Relaxed structures: Gd2TaNbO8

In Gd2TaNbO8, every Gd atom was replaced by Mn, Y or Lu. Each began in the structure of Gd2TaNbO8, and the atoms and the lattice relaxed within its symmetry.

Y2TaNbO8 (P2), relaxed in PBEsol (VASP):
{"group": "P2", "cell": {"a": 5.098, "b": 5.406, "c": 5.283, "beta": 96.48}, "sites": [["Nb", "1d", 0.5, 0.7002, 0.5], ["O", "2e", 0.2502, 0.9199, 0.3491], ["O", "2e", 0.2512, 0.0779, 0.8473], ["O", "2e", 0.2628, 0.4402, 0.2365], ["O", "2e", 0.2675, 0.5589, 0.7378], ["Ta", "1c", 0.5, 0.3045, 0], ["Y", "1a", 0, 0.7633, 0], ["Y", "1b", 0, 0.2381, 0.5]]}

Lu2TaNbO8 (P2), relaxed in PBEsol (VASP):
{"group": "P2", "cell": {"a": 5.052, "b": 5.357, "c": 5.23, "beta": 96.18}, "sites": [["Lu", "1a", 0, 0.7635, 0], ["Lu", "1b", 0, 0.2376, 0.5], ["Nb", "1d", 0.5, 0.704, 0.5], ["O", "2e", 0.2477, 0.9234, 0.3448], ["O", "2e", 0.249, 0.0744, 0.8431], ["O", "2e", 0.26, 0.4396, 0.2373], ["O", "2e", 0.2652, 0.5596, 0.7385], ["Ta", "1c", 0.5, 0.3012, 0]]}

Lu2TaNbO8 (P2), held on the lattice of Gd2TaNbO8, relaxed in PBEsol (VASP):
{"group": "P2", "cell": {"a": 5.148, "b": 5.465, "c": 5.332, "beta": 96.73}, "sites": [["Lu", "1a", 0, 0.7707, 0], ["Lu", "1b", 0, 0.2313, 0.5], ["Nb", "1d", 0.5, 0.6947, 0.5], ["O", "2e", 0.2451, 0.9105, 0.3522], ["O", "2e", 0.2456, 0.0873, 0.8505], ["O", "2e", 0.2681, 0.43, 0.2499], ["O", "2e", 0.2719, 0.569, 0.7512], ["Ta", "1c", 0.5, 0.3097, 0]]}
